Monoclinic Ba3Sr3Ir3AlGa2 from first principles

This crystal was derived from BaSrIrGa (R3m) by replacing 33.3% of the Ga by Al in an ordered pattern.

How was it computed?
PBEsol: plane-wave DFT, gave the structure
HSE06: hybrid DFT, relaxed for itself
PET-OMat-S: machine-learned potential, relaxed for itself

Computing times, on virtual CPUs of a shared AMD EPYC server
Method | k-points | One run
PBEsol | 5×5×4 | 2.2 min on 1 CPU
r2SCAN | 5×5×4 | 2.2 min on 1 CPU
HSE06 | 5×5×4 | 93 s on 8 CPUs
PET-OMat-S | n/a | under 1 s on 1 CPU
One run is the wall time to compute the 12-atom cell from scratch, at fixed geometry with those k-points, plus any analysis of its bands, orbitals and charges, which differs between methods.

HSE06 tends to make a metal's bands too wide and its moments too large, so a GGA is often nearer to measurement. The density of states is a broadened average over interpolated bands, and can be 20% or more from the value at the Fermi level itself.

Where are the atoms?
The crystal is monoclinic (Cm). Its primitive cell in extended XYZ format, in Å:
12
Lattice="6.4943 -3.748 -0.0013 -6.4943 -3.748 -0.0013 0 2.4956 -8.2633" pbc="T T T"
Al 0 -4.998 -2.184
Ga -2.164 -1.25 -2.184
Ga 2.164 -1.25 -2.184
Sr 2.185 -3.736 -4.176
Sr 0 -0.024 -4.175
Sr -2.185 -3.736 -4.176
Ba 0 -0.022 -0.005
Ba -2.182 -3.741 -0.01
Ba 2.182 -3.741 -0.01
Ir 0 -2.521 -2.142
Ir 4.349 -2.488 -2.141
Ir -4.349 -2.488 -2.141

What does the calculation predict?
Formation energy (eV/atom): PBEsol gives −0.395, HSE06 gives −0.452, PET-OMat-S gives −0.424
Volume per atom (Å³): PBEsol gives 33.53, HSE06 gives 35.17, PET-OMat-S gives 34.78
Bulk modulus (GPa): PBEsol gives 24, PET-OMat-S gives 17
Density of states within 0.4 eV of E_F (states/eV per atom): PBEsol gives 0.84, HSE06 gives 0.67
Shear modulus (GPa): PBEsol gives 7, PET-OMat-S gives 7

It has no band gap in PBEsol. It has none in HSE06 either.

What is known of its stability?
At 0 K, PBEsol finds no imaginary vibration at the zone centre.